Monoclinic Hf4Zr6AlVN12 from first principles

Hf4Zr6AlVN12 was derived from Hf2Zr3VN6 (C2; itself made from ZrN by substitution) by replacing 50% of the V by Al in an ordered pattern.

Method
Structure relaxed by PBEsol in a DFT program. Also run on that structure: r2SCAN. Relaxed separately: the machine-learned potential SevenNet-0.

Computing times, on virtual CPUs of a shared Intel Xeon (Granite Rapids) server
Method | k-points | One run
PBEsol | 6×5×5 | 2.4 min on 16 CPUs
r2SCAN | 6×5×5 | 4.6 min on 6 CPUs
HSE06 | 4×3×3 | 5.5 min on 16 CPUs
SevenNet-0 | n/a | under 1 s on 1 CPU
One run is the wall time to compute the 24-atom cell from scratch, at fixed geometry with those k-points, plus any analysis of its bands, orbitals and charges, which differs between methods.

The spins were started parallel, and another order may lie lower.

Structure
data_Hf4Zr6AlVN12
_symmetry_space_group_name_H-M 'C2'
_symmetry_Int_Tables_number 5
_cell_length_a 10.468
_cell_length_b 9.511
_cell_length_c 5.482
_cell_angle_alpha 90
_cell_angle_beta 99.97
_cell_angle_gamma 90
loop_
_atom_site_label
_atom_site_fract_x
_atom_site_fract_y
_atom_site_fract_z
N1 0.1187 0.4935 0.3837
N2 0.1225 0.0014 0.8769
N3 0.118 0.3297 0.8513
N4 0.1222 0.8279 0.3649
N5 0.1184 0.1772 0.3828
N6 0.3778 0.1704 0.1222
Al1 0 0.3317 0.5
V1 0 0.8378 0
Zr1 0 0.9964 0.5
Zr2 0 0.5013 0
Zr3 0.2517 0.3345 0.2459
Zr4 0.2476 0.9971 0.2498
Hf1 0 0.6678 0.5
Hf2 0 0.1649 0
Hf3 0.2487 0.6684 0.2487

Properties
Property | Method and value
Formation energy (eV/atom) | PBEsol gives −1.737, SevenNet-0 gives −1.569
Spin moment per atom (μB) | PBEsol gives 0.05, r2SCAN gives 0.09
Volume per atom (Å³) | PBEsol gives 11.20, SevenNet-0 gives 11.64
Bulk modulus (GPa) | SevenNet-0 gives 258

It has no band gap in PBEsol, and the states at the Fermi level are mainly Zr d and V d.

Stability
At 0 K, SevenNet-0 finds no imaginary vibration in a supercell of 48 atoms. Its PBEsol energy of mixing from Hf2Zr3VN6 and Hf2Zr3AlN6 in the C2 structure is +4 meV/atom.